Monoclinic Tm4FeS6Se from first principles

The starting structure is that of Ho4MnS7 (Cm), with Ho replaced by Tm, Mn replaced by Fe, and the S on one of its sites replaced by Se.

Method
VASP relaxed the atoms and the lattice in PBE, with PBE PAW potentials (S, Fe_pv, Se, Tm_3), a 520 eV cutoff, Gaussian smearing of 0.05 eV and 6×6×6 k-points along the computed cell's own vectors. The spins are collinear and spin–orbit coupling is left out, so no moment has an orbital part. An atom's moment is the part within a sphere round it, so the atoms' moments needn't add up to the cell's. In a test, such moments on V to Ni lay typically 0.2 to 0.4 μB from measured ordered moments. In a test, a search of spin orders like the one below ended with antiparallel spins for three in four known antiferromagnets, and with parallel ones for seven in eight ferromagnets.

Computing times, on virtual CPUs of a shared Intel Xeon server
Method | k-points | Work | Runs | Total CPU time
PBE (VASP) | 6×6×6 | 1 cell of 24 atoms, relaxed | 8 | 19 h
A total includes any relaxation, mostly from another method's geometry, and further runs for band edges, spin states, other properties or references, whose cells and meshes can differ.

The 4f electrons of Tm are frozen in the core, as in Tm³⁺, so no computed moment includes theirs. By Hund's rules the free ion has 7 μB, from spin and orbit together, and a crystal's field can lower that. The PBE formation energy is against the pure elements, each relaxed by the same method. It includes the fitted corrections of Wang et al. (2021) that the Materials Project uses: −0.503 eV for each S and −0.472 eV for each Se. In a test on known compounds, such values lay typically 0.05 eV per atom from measured enthalpies, and over 0.18 in one case of ten. It doesn't show whether the crystal is stable against other compounds.

Results
Property | Method and value
Net spin moment of the 24-atom cell, without the 4f electrons of Tm | PBE gives 0.00 μB
Formation energy | PBE gives −1.957 eV/atom
Volume | PBE gives 21.31 Å³ per atom

In PBE the state given has antiparallel spins that cancel, and a gap at the computed k-points. Its spins started with sizes of 5 μB on Fe. The cell was doubled to hold this order. The crystal was first relaxed from a start with parallel spins, and two other patterns of signs were then tried at that geometry. The lower lay 1 meV per atom of Fe below the first state, so it was relaxed in its turn and is the one given. The first had parallel spins, with a net moment of 8.00 μB for this cell. So small a difference leaves the true order open. The relaxation kept the symmetry of the atoms and their starting spins. Any distortions of under 0.02 Å were then averaged out.

Structure
The crystal is monoclinic (Cm). Its 24-atom cell in POSCAR format:
Tm4FeS6Se
1.0
0 -3.7868 0
-6.1977 1.8934 -0.0097
-0.3599 1.8934 -21.7917
S Fe Se Tm
12 2 2 8
Direct
0.7413 0.7981 0.6845
0.2674 0.7117 0.823
0.3403 0.7078 0.9729
0.0345 0.1851 0.8838
0.966 0.3241 0.6078
0.4756 0.2072 0.744
0.7413 0.2981 0.1845
0.2674 0.2117 0.323
0.3403 0.2078 0.4729
0.0345 0.6851 0.3838
0.966 0.8241 0.1078
0.4756 0.7072 0.244
0.8918 0.9972 0.7864
0.8918 0.4972 0.2864
0.6653 0.803 0.5276
0.6653 0.303 0.0276
0.6975 0.4984 0.8967
0.316 0.0228 0.6091
0.9964 0.9976 0.9951
0.108 0.497 0.719
0.6975 0.9984 0.3967
0.316 0.5228 0.1091
0.9964 0.4976 0.4951
0.108 0.997 0.219

Spin moments in μB, without the 4f electrons of Tm, in the same order of atoms:
PBE: 0.05 0.06 0.00 0.05 0.00 0.09 −0.05 −0.06 0.00 −0.05 0.00 −0.09 3.37 −3.37 0.00 0.00 0.06 0.01 0.01 0.04 −0.06 −0.01 −0.01 −0.04